Relaxed structures: WAlN2

One point defect at a time was put into WAlN2: Al vacancy (site 1 of 2); W-on-Al antisite (site 1 of 2); N interstitial. The perfect cell has 32 atoms. Its lattice was held, and the atoms relaxed.

A neutral Al vacancy (site 1 of 2) in WAlN2 (P3m1), 32-atom cell, relaxed in r2SCAN:
{"group": "P3m1", "cell": {"a": 6.035, "c": 11.281}, "sites": [["Al", "1c", "2/3", "1/3", 0.9536], ["Al", "3d", 0.1639, 0.3278, 0.9529], ["Al", "3d", 0.5003, 0.0006, 0.1747], ["N", "1a", 0, 0, 0.4997], ["N", "1a", 0, 0, 0.993], ["N", "1c", "2/3", "1/3", 0.229], ["N", "1c", "2/3", "1/3", 0.7836], ["N", "3d", 0.0016, 0.5008, 0.0077], ["N", "3d", 0.1646, 0.3292, 0.779], ["N", "3d", 0.1746, 0.3491, 0.2415], ["N", "3d", 0.5043, 0.0087, 0.5156], ["W", "1a", 0, 0, 0.6734], ["W", "1c", "2/3", "1/3", 0.4098], ["W", "3d", 0.0001, 0.5, 0.6838], ["W", "3d", 0.1773, 0.3545, 0.4054]]}

A neutral Al vacancy (site 1 of 2) in WAlN2 (P3m1), 32-atom cell, relaxed in PBEsol:
{"group": "P3m1", "cell": {"a": 6.023, "c": 11.275}, "sites": [["Al", "1c", "2/3", "1/3", 0.9532], ["Al", "3d", 0.164, 0.328, 0.9518], ["Al", "3d", 0.5002, 0.0004, 0.1748], ["N", "1a", 0, 0, 0.4992], ["N", "1a", 0, 0, 0.9952], ["N", "1c", "2/3", "1/3", 0.2307], ["N", "1c", "2/3", "1/3", 0.7839], ["N", "3d", 0.0019, 0.501, 0.008], ["N", "3d", 0.1647, 0.3293, 0.7783], ["N", "3d", 0.1741, 0.3483, 0.2431], ["N", "3d", 0.5043, 0.0086, 0.5132], ["W", "1a", 0, 0, 0.6739], ["W", "1c", "2/3", "1/3", 0.4112], ["W", "3d", 0.1759, 0.3519, 0.4073], ["W", "3d", 0.5013, 0.0025, 0.6826]]}

A neutral W-on-Al antisite (site 1 of 2) in WAlN2 (P3m1), 32-atom cell, relaxed in r2SCAN:
{"group": "P3m1", "cell": {"a": 6.035, "c": 11.281}, "sites": [["Al", "1c", "2/3", "1/3", 0.9452], ["Al", "3d", 0.1637, 0.3275, 0.9506], ["Al", "3d", 0.5019, 0.0039, 0.1654], ["N", "1a", 0, 0, 0.0162], ["N", "1a", 0, 0, 0.5113], ["N", "1c", "2/3", "1/3", 0.2226], ["N", "1c", "2/3", "1/3", 0.7809], ["N", "3d", 0.1654, 0.3308, 0.7843], ["N", "3d", 0.181, 0.3619, 0.2274], ["N", "3d", 0.5005, 0.001, 0.0026], ["N", "3d", 0.5085, 0.017, 0.5109], ["W", "1a", 0, 0, 0.229], ["W", "1a", 0, 0, 0.6821], ["W", "1c", "2/3", "1/3", 0.4043], ["W", "3d", 0.0009, 0.5005, 0.6809], ["W", "3d", 0.1692, 0.3384, 0.4141]]}

A neutral W-on-Al antisite (site 1 of 2) in WAlN2 (P3m1), 32-atom cell, relaxed in PBEsol:
{"group": "P3m1", "cell": {"a": 6.023, "c": 11.275}, "sites": [["Al", "1c", "2/3", "1/3", 0.9445], ["Al", "3d", 0.1634, 0.3269, 0.95], ["Al", "3d", 0.502, 0.004, 0.1655], ["N", "1a", 0, 0, 0.0192], ["N", "1a", 0, 0, 0.5102], ["N", "1c", "2/3", "1/3", 0.2245], ["N", "1c", "2/3", "1/3", 0.7802], ["N", "3d", 0.1654, 0.3309, 0.7833], ["N", "3d", 0.1814, 0.3629, 0.2298], ["N", "3d", 0.5004, 0.0008, 0.0026], ["N", "3d", 0.5084, 0.0168, 0.5096], ["W", "1a", 0, 0, 0.2281], ["W", "1a", 0, 0, 0.6814], ["W", "1c", "2/3", "1/3", 0.4048], ["W", "3d", 0.1689, 0.3379, 0.4149], ["W", "3d", 0.5001, 0.0002, 0.6801]]}

A neutral N interstitial in WAlN2 (P3m1), 32-atom cell, relaxed in r2SCAN:
33
Lattice="6.0346 0 0 -3.0173 5.2261 0 0 0 11.2814" pbc="T T T"
N -1.433 4.399 0.032
N 3.092 1.774 0.107
N 1.574 4.404 0.107
Al 0.189 1.851 1.82
Al -1.453 4.387 1.911
Al 3.104 1.827 1.996
Al 1.626 4.387 1.996
N 1.612 0.895 2.541
N 4.715 0.98 2.455
N 0.072 3.561 2.541
N 3.099 3.532 2.628
N 5.273 1.302 3.753
W 1.099 0.575 4.518
W -0.462 3.277 4.518
W 4.363 0.777 5.538
W 2.955 3.448 5.491
N 2.487 1.502 5.573
N 1.035 4.016 5.573
N 0.022 1.755 5.876
N -1.41 4.412 5.915
W 3.04 1.787 7.61
W 1.559 4.352 7.61
W -0.127 1.669 7.787
W -1.591 4.308 7.818
N 1.478 0.866 8.786
N -0.02 3.46 8.786
N 4.449 0.827 8.892
N 2.988 3.467 8.904
Al 1.61 0.912 10.667
Al 4.593 0.91 10.732
Al 0.086 3.552 10.667
Al 3.073 3.516 10.753
N 0.105 1.803 11.263

A neutral N interstitial in WAlN2 (P3m1), 32-atom cell, relaxed in PBEsol:
33
Lattice="6.0226 0 0 -3.0113 5.2158 0 0 0 11.2749" pbc="T T T"
N -1.433 4.388 0.046
N 3.091 1.777 0.116
N 1.579 4.397 0.116
Al 0.205 1.857 1.807
Al -1.451 4.378 1.923
Al 3.106 1.831 2.005
Al 1.633 4.383 2.005
N 4.721 0.987 2.464
N 1.615 0.898 2.555
N 0.079 3.557 2.555
N 3.097 3.527 2.697
N 5.262 1.299 3.749
W 1.092 0.593 4.517
W -0.446 3.257 4.517
W 4.353 0.775 5.525
W 2.937 3.434 5.461
N 2.482 1.494 5.586
N 1.029 4.01 5.586
N 0.032 1.757 5.857
N -1.413 4.4 5.871
W 3.002 1.766 7.611
W 1.525 4.325 7.611
W -0.114 1.673 7.769
W -1.575 4.307 7.779
N 1.464 0.851 8.79
N -0.037 3.45 8.79
N 4.427 0.818 8.867
N 2.969 3.453 8.869
Al 1.613 0.908 10.662
Al 4.588 0.91 10.713
Al 3.07 3.511 10.724
Al 0.087 3.55 10.662
N 0.108 1.801 11.25
